Relaxed structures: VCuO4

The amount of Cr in VCuO4 was varied, by putting it in place of one V atom in cells of 36 and 24 atoms. In each cell the atoms and the lattice relaxed.

VCuO4 (Imma), relaxed in rev-vdW-DF2 (VASP):
{"group": "Imma", "cell": {"a": 5.656, "b": 6.143, "c": 7.569}, "sites": [["Cu", "4c", 0.25, 0.25, 0.25], ["O", "8h", 0, 0.0558, 0.2716], ["O", "8i", 0.2398, 0.25, 0.9185], ["V", "4e", 0, 0.25, 0.7871]]}

Cr substituting for V in VCuO4 (Imma), 16.7% Cr, relaxed in rev-vdW-DF2 (VASP):
{"group": "Imm2", "cell": {"a": 6.139, "b": 17.028, "c": 7.532}, "sites": [["Cr", "2a", 0, 0, 0.0421], ["Cu", "4d", 0, 0.0832, 0.5038], ["Cu", "4d", 0, 0.2495, 0.4995], ["Cu", "4d", 0, 0.4162, 0.4987], ["O", "4c", 0.1951, 0, 0.5207], ["O", "4c", 0.1988, 0.5, 0.5023], ["O", "4d", 0, 0.0779, 0.1705], ["O", "4d", 0, 0.0843, 0.8377], ["O", "4d", 0, 0.2466, 0.8216], ["O", "4d", 0, 0.2517, 0.1606], ["O", "4d", 0, 0.4126, 0.1722], ["O", "4d", 0, 0.4197, 0.834], ["O", "8e", 0.1945, 0.1661, 0.4805], ["O", "8e", 0.1956, 0.3327, 0.5103], ["V", "2b", 0, 0.5, 0.9656], ["V", "4d", 0, 0.169, 0.9575], ["V", "4d", 0, 0.3345, 0.0355]]}

Cr substituting for V in VCuO4 (Imma), 25% Cr, spin-polarized, relaxed in rev-vdW-DF2 (VASP):
24
Lattice="-5.6956 0 0 0 -6.0984 0 0 0 7.5229" pbc="T T T"
O -4.324 -1.525 0.571
O -1.372 -1.525 0.571
V 0 -1.525 1.536
O -2.848 -5.803 1.777
O -2.848 -3.345 1.777
Cu -4.283 -4.574 1.891
Cu -1.413 -4.574 1.891
O 0 -5.8 2.051
O 0 -3.347 2.051
Cr -2.848 -1.525 2.16
O -4.166 -1.525 3.134
O -1.53 -1.525 3.134
O -4.21 -4.574 4.372
O -1.486 -4.574 4.372
V -2.848 -4.574 5.363
O 0 -2.708 5.468
O 0 -0.341 5.468
Cu -4.272 -1.525 5.656
Cu -1.423 -1.525 5.656
O -2.848 -2.711 5.79
O -2.848 -0.339 5.79
V 0 -4.574 5.933
O -4.34 -4.574 6.93
O -1.356 -4.574 6.93
